Relaxed structures: ZrMoWO8

Hydrostatic pressure was applied to ZrMoWO8. The atoms and the lattice relaxed at each pressure.

ZrMoWO8 (Cm), relaxed in revTPSS (VASP):
{"group": "Cm", "cell": {"a": 9.835, "b": 6.05, "c": 6.525, "beta": 99.73}, "sites": [["Mo", "2a", 0.1245, 0.5, 0.7103], ["O", "2a", 0.1126, 0.5, 0.4385], ["O", "2a", 0.1968, 0, 0.1849], ["O", "2a", 0.3056, 0.5, 0.807], ["O", "2a", 0.3789, 0, 0.5621], ["O", "4b", 0.0682, 0.2476, 0.8167], ["O", "4b", 0.4328, 0.2584, 0.1853], ["W", "2a", 0.3787, 0, 0.2916], ["Zr", "2a", 0.0009, 0, 0.0014]]}

ZrMoWO8 (Cm), at 3 GPa, relaxed in PBEsol (Quantum ESPRESSO):
{"group": "Cm", "cell": {"a": 9.406, "b": 6.057, "c": 5.186, "beta": 94.49}, "sites": [["Mo", "2a", 0.1502, 0.5, 0.6759], ["O", "2a", 0.0966, 0.5, 0.3456], ["O", "2a", 0.1618, 0, 0.2988], ["O", "2a", 0.3397, 0.5, 0.6939], ["O", "2a", 0.397, 0, 0.6582], ["O", "4b", 0.1136, 0.244, 0.8282], ["O", "4b", 0.3871, 0.2613, 0.1734], ["W", "2a", 0.3532, 0, 0.3238], ["Zr", "2a", 0.0001, 0, 0.0005]]}

ZrMoWO8 (Cm), at 3 GPa, relaxed in LDA (VASP):
{"group": "Cm", "cell": {"a": 9.268, "b": 6.078, "c": 4.971, "beta": 93.53}, "sites": [["Mo", "2a", 0.1514, 0.5, 0.6705], ["O", "2a", 0.0932, 0.5, 0.3296], ["O", "2a", 0.1577, 0, 0.3143], ["O", "2a", 0.3426, 0.5, 0.6788], ["O", "2a", 0.4007, 0, 0.6774], ["O", "4b", 0.1185, 0.2439, 0.8279], ["O", "4b", 0.3822, 0.2643, 0.1732], ["W", "2a", 0.3526, 0, 0.3285], ["Zr", "2a", 0.0006, 0, 0.9988]]}

ZrMoWO8 (Cm), at 3 GPa, relaxed in revTPSS (VASP):
{"group": "Cm", "cell": {"a": 9.522, "b": 6.102, "c": 5.229, "beta": 94.61}, "sites": [["Mo", "2a", 0.1506, 0.5, 0.6764], ["O", "2a", 0.098, 0.5, 0.3473], ["O", "2a", 0.1621, 0, 0.2978], ["O", "2a", 0.3392, 0.5, 0.6954], ["O", "2a", 0.396, 0, 0.6574], ["O", "4b", 0.1128, 0.2438, 0.8269], ["O", "4b", 0.3879, 0.262, 0.1744], ["W", "2a", 0.3527, 0, 0.3233], ["Zr", "2a", 0.0002, 0, 0.9998]]}

ZrMoWO8 (Cm), at 6 GPa, relaxed in PBEsol (Quantum ESPRESSO):
{"group": "Cm", "cell": {"a": 9.259, "b": 6.07, "c": 4.937, "beta": 93.29}, "sites": [["Mo", "2a", 0.1526, 0.5, 0.6684], ["O", "2a", 0.0946, 0.5, 0.3252], ["O", "2a", 0.1567, 0, 0.3189], ["O", "2a", 0.3448, 0.5, 0.6748], ["O", "2a", 0.3998, 0, 0.6785], ["O", "4b", 0.1195, 0.2426, 0.8271], ["O", "4b", 0.3808, 0.263, 0.1745], ["W", "2a", 0.3507, 0, 0.3303], ["Zr", "2a", 0.0001, 0, 0.0005]]}

ZrMoWO8 (Cm), at 6 GPa, relaxed in LDA (VASP):
{"group": "Cm", "cell": {"a": 9.132, "b": 6.118, "c": 4.766, "beta": 92.15}, "sites": [["Mo", "2a", 0.1531, 0.5, 0.6655], ["O", "2a", 0.0925, 0.5, 0.3131], ["O", "2a", 0.1539, 0, 0.3287], ["O", "2a", 0.3466, 0.5, 0.6651], ["O", "2a", 0.4016, 0, 0.6939], ["O", "4b", 0.1222, 0.2434, 0.8261], ["O", "4b", 0.3779, 0.2653, 0.175], ["W", "2a", 0.3513, 0, 0.3325], ["Zr", "2a", 0.0008, 0, 0.9989]]}

ZrMoWO8 (Cm), at 6 GPa, relaxed in revTPSS (VASP):
{"group": "Cm", "cell": {"a": 9.353, "b": 6.118, "c": 4.963, "beta": 93.27}, "sites": [["Mo", "2a", 0.1534, 0.5, 0.6686], ["O", "2a", 0.0957, 0.5, 0.3255], ["O", "2a", 0.1566, 0, 0.3196], ["O", "2a", 0.3447, 0.5, 0.6745], ["O", "2a", 0.3987, 0, 0.6792], ["O", "4b", 0.1191, 0.2426, 0.8262], ["O", "4b", 0.381, 0.2636, 0.1749], ["W", "2a", 0.3502, 0, 0.3304], ["Zr", "2a", 0.0002, 0, 0.9999]]}

ZrMoWO8 (Cm), at 12 GPa, relaxed in PBEsol (Quantum ESPRESSO):
{"group": "Cm", "cell": {"a": 9.015, "b": 6.129, "c": 4.652, "beta": 91.13}, "sites": [["Mo", "2a", 0.1548, 0.5, 0.6617], ["O", "2a", 0.0935, 0.5, 0.3016], ["O", "2a", 0.1509, 0, 0.3396], ["O", "2a", 0.3511, 0.5, 0.6565], ["O", "2a", 0.4011, 0, 0.7015], ["O", "4b", 0.1251, 0.2421, 0.825], ["O", "4b", 0.3742, 0.2644, 0.1763], ["W", "2a", 0.3495, 0, 0.3354], ["Zr", "2a", 0.0005, 0, 0.0011]]}

ZrMoWO8 (Cm), at 12 GPa, relaxed in revTPSS (VASP):
{"group": "Cm", "cell": {"a": 9.076, "b": 6.181, "c": 4.671, "beta": 90.86}, "sites": [["Mo", "2a", 0.1558, 0.5, 0.6604], ["O", "2a", 0.0947, 0.5, 0.3002], ["O", "2a", 0.1499, 0, 0.341], ["O", "2a", 0.352, 0.5, 0.6557], ["O", "2a", 0.3997, 0, 0.7032], ["O", "4b", 0.1252, 0.2426, 0.8239], ["O", "4b", 0.3741, 0.2651, 0.1776], ["W", "2a", 0.3488, 0, 0.336], ["Zr", "2a", 0.0007, 0, 0.0006]]}
